Relaxed structures: Zr3TiO8

In Zr3TiO8, every Ti atom was replaced by Ge or Nb. Each began in the structure of Zr3TiO8, and the atoms and the lattice relaxed within its symmetry.

Zr3TiO8 (P-43m), relaxed in LDA (Quantum ESPRESSO):
{"group": "P-43m", "cell": {"a": 5.015}, "sites": [["O", "4e", 0.2085, 0.2085, 0.2085], ["O", "4e", 0.2872, 0.2872, 0.7128], ["Ti", "1b", 0.5, 0.5, 0.5], ["Zr", "3d", 0, 0, 0.5]]}

Zr3TiO8 (P-43m), relaxed in SCAN (VASP):
{"group": "P-43m", "cell": {"a": 5.075}, "sites": [["O", "4e", 0.2068, 0.2068, 0.2068], ["O", "4e", 0.2885, 0.2885, 0.7115], ["Ti", "1b", 0.5, 0.5, 0.5], ["Zr", "3d", 0, 0, 0.5]]}

Zr3GeO8 (P-43m), relaxed in SCAN (VASP):
{"group": "P-43m", "cell": {"a": 5.063}, "sites": [["Ge", "1b", 0.5, 0.5, 0.5], ["O", "4e", 0.1994, 0.1994, 0.1994], ["O", "4e", 0.2964, 0.2964, 0.7036], ["Zr", "3d", 0, 0, 0.5]]}

Zr3NbO8 (P-43m), unstable to distortion according to a learned potential, relaxed in PBEsol (our DFT code):
{"group": "P-43m", "cell": {"a": 5.075}, "sites": [["Nb", "1b", 0.5, 0.5, 0.5], ["O", "4e", 0.2198, 0.2198, 0.2198], ["O", "4e", 0.2763, 0.2763, 0.7237], ["Zr", "3d", 0, 0, 0.5]]}

Zr3NbO8 (P-43m), unstable to distortion according to a learned potential, relaxed in LDA (Quantum ESPRESSO):
{"group": "P-43m", "cell": {"a": 5.034}, "sites": [["Nb", "1b", 0.5, 0.5, 0.5], ["O", "4e", 0.223, 0.223, 0.223], ["O", "4e", 0.2743, 0.2743, 0.7257], ["Zr", "3d", 0, 0, 0.5]]}

Zr3NbO8 (P-43m), unstable to distortion according to a learned potential, relaxed in SCAN (VASP):
{"group": "P-43m", "cell": {"a": 5.098}, "sites": [["Nb", "1b", 0.5, 0.5, 0.5], ["O", "4e", 0.2182, 0.2182, 0.2182], ["O", "4e", 0.2774, 0.2774, 0.7226], ["Zr", "3d", 0, 0, 0.5]]}

Zr3NbO8 (P-43m), unstable to distortion according to a learned potential, relaxed in HSE06 (our DFT code):
{"group": "P-43m", "cell": {"a": 5.08}, "sites": [["Nb", "1b", 0.5, 0.5, 0.5], ["O", "4e", 0.2191, 0.2191, 0.2191], ["O", "4e", 0.2766, 0.2766, 0.7234], ["Zr", "3d", 0, 0, 0.5]]}
